Relaxed structures: Y2HfTiO7

The Ti and Hf atoms of Y2HfTiO7 were arranged in different patterns on the sites that they share. All patterns used one cell of 22 atoms with 4 of these sites, and the atoms and the lattice relaxed.

Y2HfTiO7 (Cm), relaxed in WC (SIESTA):
{"group": "Cm", "cell": {"a": 6.784, "b": 9.37, "c": 5.38, "beta": 100.12}, "sites": [["Hf", "2a", 0.2564, 0, 0.4038], ["O", "2a", 0.0633, 0.5, 0.288], ["O", "2a", 0.4326, 0, 0.7424], ["O", "2a", 0.486, 0.5, 0.4915], ["O", "4b", 0.2358, 0.1736, 0.1998], ["O", "4b", 0.2694, 0.336, 0.7889], ["Ti", "2a", 0.2494, 0.5, 0.5997], ["Y", "4b", 0.0009, 0.3086, 0.9986]]}

Y2HfTiO7 (C2/m), C2/m order with 100% unlike pairs, relaxed in WC (SIESTA):
{"group": "C2/m", "cell": {"a": 11.66, "b": 9.387, "c": 6.775, "beta": 114.87}, "sites": [["Hf", "4i", 0.1996, 0, 0.9468], ["O", "4i", 0.1333, 0.5, 0.0652], ["O", "4i", 0.1395, 0, 0.5791], ["O", "4i", 0.2414, 0, 0.2606], ["O", "8j", 0.1006, 0.1762, 0.8662], ["O", "8j", 0.1052, 0.3384, 0.3739], ["Ti", "4i", 0.202, 0.5, 0.4473], ["Y", "4g", 0, 0.3133, 0], ["Y", "4h", 0, 0.196, 0.5]]}

Y2HfTiO7 (C2/m), C2/m order with 0% unlike pairs, relaxed in PBE (VASP):
{"group": "C2/m", "cell": {"a": 11.671, "b": 9.514, "c": 6.853, "beta": 114.43}, "sites": [["Hf", "4i", 0.051, 0, 0.308], ["O", "2a", 0, 0, 0], ["O", "2d", 0, 0.5, 0.5], ["O", "4i", 0.1075, 0.5, 0.1885], ["O", "4i", 0.1179, 0, 0.6766], ["O", "8j", 0.1483, 0.3394, 0.8763], ["O", "8j", 0.1491, 0.1738, 0.3849], ["Ti", "4i", 0.0499, 0.5, 0.7922], ["Y", "8j", 0.2445, 0.3106, 0.2461]]}

Y2HfTiO7 (C2/m), C2/m order with 0% unlike pairs, relaxed in WC (SIESTA):
{"group": "C2/m", "cell": {"a": 11.631, "b": 9.349, "c": 6.83, "beta": 115.11}, "sites": [["Hf", "4i", 0.0487, 0, 0.3079], ["O", "2a", 0, 0, 0], ["O", "2d", 0, 0.5, 0.5], ["O", "4i", 0.1082, 0.5, 0.1853], ["O", "4i", 0.1197, 0, 0.6772], ["O", "8j", 0.1463, 0.1766, 0.3862], ["O", "8j", 0.147, 0.3378, 0.8765], ["Ti", "4i", 0.0482, 0.5, 0.7929], ["Y", "8j", 0.2442, 0.3083, 0.2455]]}
